Relaxed structures: PdNiGeSi

Films of PdNiGeSi with (001) faces were cut to different thicknesses. Each has the bulk's composition, and bare surfaces. Indices refer to the conventional cell of the ordered crystal (P21). The in-plane lattice was held at the bulk's, and all atoms relaxed.

PdNiGeSi (P21), relaxed in r2SCAN:
{"group": "P2_1", "cell": {"a": 4.563, "b": 4.379, "c": 5.69, "beta": 92.55}, "sites": [["Ge", "2a", 0.3936, 0.6304, 0.8784], ["Ni", "2a", 0.3447, 0.8741, 0.4719], ["Pd", "2a", 0.0807, 0.1308, 0.8562], ["Si", "2a", 0.1587, 0.3647, 0.466]]}

PdNiGeSi (P21), relaxed in PBEsol:
{"group": "P2_1", "cell": {"a": 4.546, "b": 4.404, "c": 5.568, "beta": 92.45}, "sites": [["Ge", "2a", 0.3895, 0.6362, 0.8819], ["Ni", "2a", 0.3435, 0.868, 0.4678], ["Pd", "2a", 0.0863, 0.1377, 0.8593], ["Si", "2a", 0.1607, 0.3581, 0.4548]]}

The (001) surface of PdNiGeSi (P21), 5.6 Å film, relaxed in r2SCAN:
8
Lattice="4.3792 0 0 0 4.5622 0 0 0 17.2461" pbc="T T F"
Ge 0.696 1.86 6.572
Pd 2.843 0.71 6.79
Ni 3.727 3.039 8.172
Si 1.492 3.943 8.211
Si 3.682 0.852 9.036
Ni 1.538 1.756 9.074
Pd 0.654 4.085 10.456
Ge 2.885 2.935 10.674

The (001) surface of PdNiGeSi (P21), 5.6 Å film, relaxed in PBEsol:
8
Lattice="4.404 0 0 0 4.546 0 0 0 17.2461" pbc="T T F"
Ge 0.696 1.786 6.579
Pd 2.871 0.732 6.854
Ni 3.746 3.026 8.149
Si 1.495 3.89 8.151
Si 3.697 0.888 9.095
Ni 1.544 1.752 9.097
Pd 0.669 4.046 10.392
Ge 2.898 2.992 10.667

The (001) surface of PdNiGeSi (P21), 11.1 Å film, relaxed in r2SCAN:
16
Lattice="4.3792 0 0 0 4.5622 0 0 0 22.8092" pbc="T T F"
Ge 0.681 2.3 6.467
Pd 2.803 1.006 6.654
Si 1.526 4.236 8.147
Ni 3.748 3.348 8.221
Si 3.757 1.112 8.814
Ni 1.588 2.027 8.96
Pd 0.592 4.433 10.481
Ge 2.821 3.083 10.78
Ge 0.632 1.945 12.029
Pd 2.782 0.595 12.328
Ni 3.778 3.001 13.849
Si 1.568 3.916 13.995
Ni 1.559 1.68 14.588
Si 3.715 0.792 14.662
Pd 0.613 4.022 16.156
Ge 2.87 2.728 16.342

The (001) surface of PdNiGeSi (P21), 11.1 Å film, relaxed in PBEsol:
16
Lattice="4.404 0 0 0 4.546 0 0 0 22.8092" pbc="T T F"
Ge 0.659 2.171 6.593
Pd 2.819 1.016 6.828
Si 1.505 4.158 8.178
Ni 3.744 3.303 8.322
Si 3.751 1.081 8.977
Ni 1.568 2.013 9.149
Pd 0.662 4.352 10.534
Ge 2.908 3.097 10.84
Ge 0.706 1.913 11.969
Pd 2.864 0.658 12.276
Ni 3.77 2.997 13.66
Si 1.549 3.929 13.832
Ni 1.542 1.707 14.487
Si 3.707 0.852 14.631
Pd 0.617 3.994 15.982
Ge 2.861 2.839 16.217

The (001) surface of PdNiGeSi (P21), 16.7 Å film, relaxed in r2SCAN:
24
Lattice="4.3792 0 0 0 4.5622 0 0 0 28.3722" pbc="T T F"
Ge 0.65 1.816 6.335
Pd 2.767 0.546 6.556
Si 1.498 3.72 7.987
Ni 3.718 2.856 8.105
Si 3.77 0.615 8.678
Ni 1.587 1.53 8.895
Pd 0.613 3.935 10.353
Ge 2.849 2.675 10.612
Ge 0.634 1.498 11.701
Pd 2.792 0.192 12.144
Ni 1.59 1.888 13.881
Si 3.807 1.146 14.139
Si 1.617 4.115 14.233
Ni 3.779 3.373 14.492
Pd 0.602 0.507 16.228
Ge 2.824 3.763 16.671
Ge 0.659 2.586 17.76
Pd 2.803 1.326 18.02
Ni 3.777 3.73 19.478
Si 1.58 0.083 19.694
Ni 1.528 2.405 20.267
Si 3.687 1.541 20.385
Pd 0.577 0.152 21.816
Ge 2.84 3.445 22.037

The (001) surface of PdNiGeSi (P21), 16.7 Å film, relaxed in PBEsol:
24
Lattice="4.404 0 0 0 4.546 0 0 0 28.3722" pbc="T T F"
Ge 0.612 1.705 6.462
Pd 2.767 0.571 6.753
Si 1.472 3.671 8.07
Ni 3.713 2.839 8.206
Si 3.762 0.615 8.868
Ni 1.566 1.532 9.063
Pd 0.652 3.886 10.443
Ge 2.896 2.675 10.713
Ge 0.667 1.49 11.745
Pd 2.847 0.223 12.156
Ni 1.626 1.871 13.914
Si 3.842 1.151 14.178
Si 1.64 4.091 14.194
Ni 3.828 3.371 14.458
Pd 0.645 0.474 16.216
Ge 2.869 3.752 16.627
Ge 0.695 2.567 17.659
Pd 2.854 1.357 17.929
Ni 3.768 3.71 19.309
Si 1.56 0.081 19.505
Ni 1.511 2.403 20.167
Si 3.674 1.571 20.303
Pd 0.565 0.125 21.619
Ge 2.814 3.538 21.91
